Relaxed structures: Ni3Sn2S2

In Ni3Sn2S2, one Sn atom in 8 (8-fold site) was replaced by Ti, Sb or Pb. All runs used one cell of 28 atoms, in which the atoms and the lattice relaxed.

Ti substituting for Sn (8-fold site) in Ni3Sn2S2 (R-3m), 1 in 8, relaxed in PBEsol (VASP):
{"group": "R-3m", "cell": {"a": 10.843, "c": 12.772}, "sites": [["Ni", "18f", 0, 0.2486, 0], ["Ni", "18h", 0.0812, 0.1624, 0.6701], ["S", "6c", 0, 0, 0.2043], ["S", "18h", 0.002, 0.501, 0.2203], ["Sn", "3b", 0, 0, 0.5], ["Sn", "9d", 0, 0.5, 0.5], ["Sn", "9e", 0, 0.5, 0], ["Ti", "3a", 0, 0, 0]]}

Sb substituting for Sn (8-fold site) in Ni3Sn2S2 (R-3m), 1 in 8, relaxed in PBEsol (VASP):
{"group": "R-3m", "cell": {"a": 10.876, "c": 12.976}, "sites": [["Ni", "18f", 0, 0.2491, 0], ["Ni", "18h", 0.0834, 0.1669, 0.668], ["S", "6c", 0, 0, 0.2173], ["S", "18h", 0.0013, 0.5006, 0.2189], ["Sb", "3a", 0, 0, 0], ["Sn", "3b", 0, 0, 0.5], ["Sn", "9d", 0, 0.5, 0.5], ["Sn", "9e", 0, 0.5, 0]]}

Pb substituting for Sn (8-fold site) in Ni3Sn2S2 (R-3m), 1 in 8, relaxed in PBEsol (VASP):
{"group": "R-3m", "cell": {"a": 10.917, "c": 13.04}, "sites": [["Ni", "18f", 0, 0.2575, 0], ["Ni", "18h", 0.0832, 0.1664, 0.6656], ["Pb", "3a", 0, 0, 0], ["S", "6c", 0, 0, 0.2211], ["S", "18h", 0.0012, 0.5006, 0.7803], ["Sn", "3b", 0, 0, 0.5], ["Sn", "9d", 0, 0.5, 0.5], ["Sn", "9e", 0, 0.5, 0]]}
